Relaxed structures: NiV2S4

Films of NiV2S4 with (010) faces were cut to different thicknesses. Each has the bulk's composition, and bare surfaces. The in-plane lattice was held at the bulk's, and all atoms relaxed.

NiV2S4 (C2/m), relaxed in r2SCAN:
{"group": "C2/m", "cell": {"a": 12.146, "b": 3.232, "c": 5.839, "beta": 115.96}, "sites": [["Ni", "2a", 0, 0, 0], ["S", "4i", 0.1088, 0, 0.4481], ["S", "4i", 0.1373, 0.5, 0.9811], ["V", "4i", 0.2419, 0.5, 0.6897]]}

The (010) surface of NiV2S4 (C2/m), 4.8 Å film, relaxed in r2SCAN:
21
Lattice="10.9331 0.0298 0 -0.2952 5.8318 0 0 0 16.1745" pbc="T T F"
S 6.935 1.547 6.172
S 3.703 4.315 6.172
S 1.458 0.636 6.41
S 9.18 5.226 6.41
Ni 5.319 2.931 6.759
V 2.626 2.516 6.945
V 8.012 3.346 6.945
Ni 0 0 8.087
V 8.131 0.327 8.087
S 4.328 1.462 8.087
S 9.608 2.228 8.087
S 1.03 3.634 8.087
S 6.31 4.401 8.087
V 2.507 5.535 8.087
V 2.626 2.516 9.23
V 8.012 3.346 9.23
Ni 5.319 2.931 9.415
S 1.458 0.636 9.764
S 9.18 5.226 9.764
S 6.935 1.547 10.002
S 3.703 4.315 10.002

The (010) surface of NiV2S4 (C2/m), 4.8 Å film, relaxed in PBEsol:
21
Lattice="10.7679 0 0 -0.3065 5.7484 0 0 0 16.1745" pbc="T T F"
S 6.814 1.456 6.206
S 3.648 4.293 6.206
S 1.418 0.625 6.406
S 9.044 5.124 6.406
Ni 5.231 2.874 6.771
V 2.574 2.49 6.95
V 7.888 3.259 6.95
Ni 0 0 8.087
V 8.018 0.314 8.087
S 4.259 1.423 8.087
S 9.505 2.171 8.087
S 0.956 3.578 8.087
S 6.203 4.326 8.087
V 2.444 5.435 8.087
V 2.574 2.49 9.224
V 7.888 3.259 9.224
Ni 5.231 2.874 9.404
S 1.418 0.625 9.769
S 9.044 5.124 9.769
S 6.814 1.456 9.968
S 3.648 4.293 9.968

The (010) surface of NiV2S4 (C2/m), 6.3 Å film, relaxed in r2SCAN:
28
Lattice="10.9331 0.0298 0 -0.2952 5.8318 0 0 0 17.7617" pbc="T T F"
S 1.534 0.941 6.224
S 9.104 4.921 6.224
S 6.777 1.381 6.262
S 3.861 4.481 6.262
Ni 5.319 2.931 6.863
V 2.593 2.771 6.97
V 8.045 3.091 6.97
Ni 0 0 7.74
V 8.102 0.27 7.926
V 2.536 5.592 7.926
S 9.6 1.998 8.111
S 1.038 3.865 8.111
S 4.039 1.874 8.28
S 6.599 3.988 8.28
S 1.28 1.057 9.482
S 9.358 4.805 9.482
S 6.652 0.964 9.651
S 3.986 4.899 9.651
V 8.15 2.691 9.835
V 2.488 3.171 9.835
Ni 5.319 2.931 10.021
V 2.726 0.16 10.792
V 7.912 5.702 10.792
Ni 0 0 10.899
S 9.475 1.58 11.5
S 3.785 1.99 11.538
S 6.853 3.872 11.538
S 1.163 4.282 11.5

The (010) surface of NiV2S4 (C2/m), 6.3 Å film, relaxed in PBEsol:
28
Lattice="10.7679 0 0 -0.3065 5.7484 0 0 0 17.7617" pbc="T T F"
S 1.509 0.899 6.239
S 8.953 4.85 6.239
S 6.655 1.319 6.303
S 3.807 4.43 6.303
Ni 5.231 2.874 6.877
V 2.55 2.72 6.996
V 7.911 3.029 6.996
Ni 0 0 7.732
V 7.981 0.242 7.963
V 2.481 5.507 7.963
S 9.489 1.962 8.112
S 0.973 3.787 8.112
S 3.989 1.827 8.31
S 6.472 3.922 8.31
S 1.242 1.048 9.452
S 9.22 4.701 9.452
S 6.51 0.913 9.65
S 3.951 4.836 9.65
V 8.018 2.633 9.799
V 2.444 3.116 9.799
Ni 5.231 2.874 10.03
V 2.68 0.155 10.766
V 7.781 5.594 10.766
Ni 0 0 10.885
S 9.344 1.556 11.459
S 3.722 1.976 11.522
S 6.74 3.773 11.522
S 1.118 4.193 11.459

The (010) surface of NiV2S4 (C2/m), 7.9 Å film, relaxed in r2SCAN:
35
Lattice="10.9331 0.0298 0 -0.2952 5.8318 0 0 0 19.3488" pbc="T T F"
S 6.8 1.416 6.174
S 3.838 4.444 6.17
S 1.432 0.85 6.316
S 9.207 5.013 6.317
Ni 5.319 2.931 6.845
V 2.567 2.724 6.876
V 8.071 3.139 6.877
V 8.117 0.438 7.832
V 2.522 5.425 7.833
Ni 0 0.001 8.031
S 4.009 1.749 8.143
S 9.633 2.122 8.078
S 1.006 3.74 8.078
S 6.63 4.114 8.143
S 1.445 0.76 9.674
S 6.744 1.08 9.674
Ni 5.319 2.931 9.674
V 8.148 2.861 9.674
V 2.491 3.001 9.675
S 3.894 4.783 9.675
S 9.193 5.102 9.674
S 4.008 1.748 11.206
S 6.629 4.113 11.205
Ni 0 0 11.318
S 9.632 2.122 11.271
S 1.005 3.74 11.271
V 8.116 0.437 11.516
V 2.521 5.424 11.517
V 2.567 2.723 12.472
Ni 5.319 2.931 12.503
V 8.071 3.139 12.472
S 1.431 0.85 13.032
S 9.206 5.012 13.032
S 6.8 1.419 13.179
S 3.838 4.446 13.175

The (010) surface of NiV2S4 (C2/m), 7.9 Å film, relaxed in PBEsol:
35
Lattice="10.7679 0 0 -0.3065 5.7484 0 0 0 19.3488" pbc="T T F"
S 6.677 1.328 6.247
S 3.785 4.421 6.248
S 1.392 0.846 6.337
S 9.069 4.903 6.337
V 2.505 2.703 6.907
Ni 5.231 2.874 6.872
V 7.957 3.046 6.907
V 8.011 0.366 7.923
V 2.451 5.382 7.922
Ni 0 0 8.04
S 9.535 2.064 8.103
S 0.926 3.685 8.102
S 3.932 1.726 8.177
S 6.53 4.023 8.177
S 1.423 0.778 9.674
S 6.585 1.004 9.675
V 8.038 2.738 9.675
Ni 5.231 2.875 9.674
V 2.424 3.011 9.674
S 3.876 4.745 9.674
S 9.039 4.971 9.674
S 3.932 1.726 11.172
S 9.536 2.064 11.246
S 0.926 3.685 11.246
S 6.53 4.024 11.172
Ni 0 0.001 11.309
V 8.011 0.367 11.426
V 2.451 5.383 11.426
V 2.505 2.703 12.442
V 7.957 3.046 12.442
Ni 5.231 2.875 12.477
S 1.392 0.846 13.012
S 9.069 4.903 13.012
S 6.677 1.328 13.101
S 3.785 4.421 13.102
